Relaxed structures: BI3

In BI3 at 8 GPa, every I atom was replaced by Cl or Br. Each began in the structure of BI3, and the atoms and the lattice relaxed at 8 GPa within its symmetry.

BI3 (P63/m), at 8 GPa, relaxed in rev-vdW-DF2 (VASP):
{"group": "P6_3/m", "cell": {"a": 6.328, "c": 6.171}, "sites": [["B", "2c", "1/3", "2/3", 0.25], ["I", "6h", 0.0054, 0.3309, 0.25]]}

BI3 (P63/m), at 8 GPa, relaxed in PBEsol+D3 (GPAW):
{"group": "P6_3/m", "cell": {"a": 6.26, "c": 6.098}, "sites": [["B", "2c", "1/3", "2/3", 0.25], ["I", "6h", 0.0029, 0.3282, 0.25]]}

BCl3 (P63/m), at 8 GPa, relaxed in HSE06+D3 (VASP):
{"group": "P6_3/m", "cell": {"a": 5.5, "c": 5.621}, "sites": [["B", "2c", "1/3", "2/3", 0.25], ["Cl", "6h", 0.0281, 0.3483, 0.25]]}

BCl3 (P63/m), at 8 GPa, relaxed in rev-vdW-DF2 (VASP):
{"group": "P6_3/m", "cell": {"a": 5.463, "c": 5.527}, "sites": [["B", "2c", "1/3", "2/3", 0.25], ["Cl", "6h", 0.0228, 0.3447, 0.25]]}

BCl3 (P63/m), at 8 GPa, relaxed in r2SCAN+D3(BJ) (VASP):
{"group": "P6_3/m", "cell": {"a": 5.475, "c": 5.565}, "sites": [["B", "2c", "1/3", "2/3", 0.25], ["Cl", "6h", 0.0249, 0.3468, 0.25]]}

BCl3 (P63/m), at 8 GPa, relaxed in PBEsol+D3 (GPAW):
{"group": "P6_3/m", "cell": {"a": 5.411, "c": 5.467}, "sites": [["B", "2c", "1/3", "2/3", 0.25], ["Cl", "6h", 0.0204, 0.3423, 0.25]]}

BCl3 (P63/m), at 8 GPa, relaxed in LDA (SIESTA):
{"group": "P6_3/m", "cell": {"a": 5.376, "c": 5.399}, "sites": [["B", "2c", "1/3", "2/3", 0.25], ["Cl", "6h", 0.015, 0.3383, 0.25]]}

BBr3 (P63/m), at 8 GPa, relaxed in HSE06+D3 (VASP):
{"group": "P6_3/m", "cell": {"a": 5.843, "c": 5.899}, "sites": [["B", "2c", "1/3", "2/3", 0.25], ["Br", "6h", 0.0192, 0.3406, 0.25]]}

BBr3 (P63/m), at 8 GPa, relaxed in rev-vdW-DF2 (VASP):
{"group": "P6_3/m", "cell": {"a": 5.826, "c": 5.818}, "sites": [["B", "2c", "1/3", "2/3", 0.25], ["Br", "6h", 0.0143, 0.3374, 0.25]]}

BBr3 (P63/m), at 8 GPa, relaxed in r2SCAN+D3(BJ) (VASP):
{"group": "P6_3/m", "cell": {"a": 5.84, "c": 5.864}, "sites": [["B", "2c", "1/3", "2/3", 0.25], ["Br", "6h", 0.0172, 0.3399, 0.25]]}

BBr3 (P63/m), at 8 GPa, relaxed in PBEsol+D3 (GPAW):
{"group": "P6_3/m", "cell": {"a": 5.771, "c": 5.759}, "sites": [["B", "2c", "1/3", "2/3", 0.25], ["Br", "6h", 0.0126, 0.3353, 0.25]]}

BBr3 (P63/m), at 8 GPa, relaxed in LDA (SIESTA):
{"group": "P6_3/m", "cell": {"a": 5.743, "c": 5.698}, "sites": [["B", "2c", "1/3", "2/3", 0.25], ["Br", "6h", 0.0092, 0.3333, 0.25]]}
